Relaxed structures: MnIrZn4

In MnIrZn4, every Mn atom was replaced by Cr or Fe. Each began in the structure of MnIrZn4, and the atoms and the lattice relaxed within its symmetry.

MnIrZn4 (C2/m), spin-polarized, relaxed in PBEsol:
{"group": "C2/m", "cell": {"a": 8.935, "b": 4.204, "c": 5.286, "beta": 126.21}, "sites": [["Ir", "2c", 0, 0, 0.5], ["Mn", "2a", 0, 0, 0], ["Zn", "4i", 0.1659, 0.5, 0.4143], ["Zn", "4i", 0.1659, 0.5, 0.9147]]}

MnIrZn4 (C2/m), spin-polarized, relaxed in HSE06:
{"group": "C2/m", "cell": {"a": 9.128, "b": 4.276, "c": 5.383, "beta": 126.02}, "sites": [["Ir", "2c", 0, 0, 0.5], ["Mn", "2a", 0, 0, 0], ["Zn", "4i", 0.1646, 0.5, 0.914], ["Zn", "4i", 0.1647, 0.5, 0.4162]]}

FeIrZn4 (C2/m), spin-polarized, relaxed in r2SCAN:
{"group": "C2/m", "cell": {"a": 9.032, "b": 4.166, "c": 5.234, "beta": 125.41}, "sites": [["Fe", "2a", 0, 0, 0], ["Ir", "2c", 0, 0, 0.5], ["Zn", "4i", 0.1647, 0.5, 0.9051], ["Zn", "4i", 0.1647, 0.5, 0.4005]]}
